Crystal record: Fe3AlInSi3 (P-1)

Fe3AlInSi3 was built from Fe3Al2Si3 (P-1) by replacing 50% of the Al by In in an ordered pattern.

Method
HSE06: hybrid DFT (VASP), gave the structure
r2SCAN: meta-GGA DFT (VASP), relaxed for itself
SevenNet-0: machine-learned potential, relaxed for itself
MS2: meta-GGA DFT (VASP), at the HSE06 geometry

Computing times, on virtual CPUs of a shared AMD EPYC server
Method | k-points | One run
HSE06 (VASP) | 3×2×2 | 8.6 min on 12 CPUs
r2SCAN (VASP) | 7×5×4 | 2.9 min on 8 CPUs
MS2 (VASP) | 7×5×4 | 9.4 min on 2 CPUs
PBE0 (VASP) | 4×3×2 | 15 min on 16 CPUs
SevenNet-0 | n/a | under 1 s on 1 CPU
One run is the wall time to compute the 16-atom cell from scratch, at fixed geometry with those k-points, plus any analysis of its bands, orbitals and charges, which differs between methods. Semilocal runs correct the energies, forces and stresses of HSE06 (VASP) for a coarse k-mesh, and a single run's time leaves them out.

The properties listed below are for a state with no moment on Fe. The HSE06 k-mesh is coarse, which can put its gap about 0.1 eV off.

Structure
The crystal is triclinic (P-1). Its primitive cell in extended XYZ format, in Å:
16
Lattice="4.5657 0.0211 -0.0667 -1.1826 6.3019 -0.0344 -2.1264 -2.0152 7.0371" pbc="T T T"
In -1.13 3.507 1.902
In 2.386 0.8 5.034
Al 0.986 4.188 0.271
Al 0.271 0.12 6.665
Si -2.23 4.358 6.226
Si 3.487 -0.05 0.71
Si 0.084 -0.739 3.756
Si 1.173 5.046 3.18
Si 0.041 2.48 4.516
Si 1.215 1.828 2.42
Fe -1.015 0.965 2.855
Fe 2.272 3.343 4.081
Fe 0.151 1.842 0.403
Fe 1.106 2.466 6.533
Fe 1.174 -0.291 1.613
Fe 0.083 4.599 5.323

Properties
Property | HSE06 | r2SCAN | SevenNet-0 | MS2
Band gap (eV) | 0.87 | 0.28 | n/a | 0.45
Formation energy (eV/atom) | 0.134 | −0.115 | −0.363 | n/a
Volume per atom (Å³) | 12.58 | 12.81 | 13.08 | n/a
Bulk modulus (GPa) | n/a | n/a | 158 | n/a

Stability
At 0 K, SevenNet-0 finds no imaginary vibration in a supercell of 64 atoms. In HSE06 it is unstable against its elements.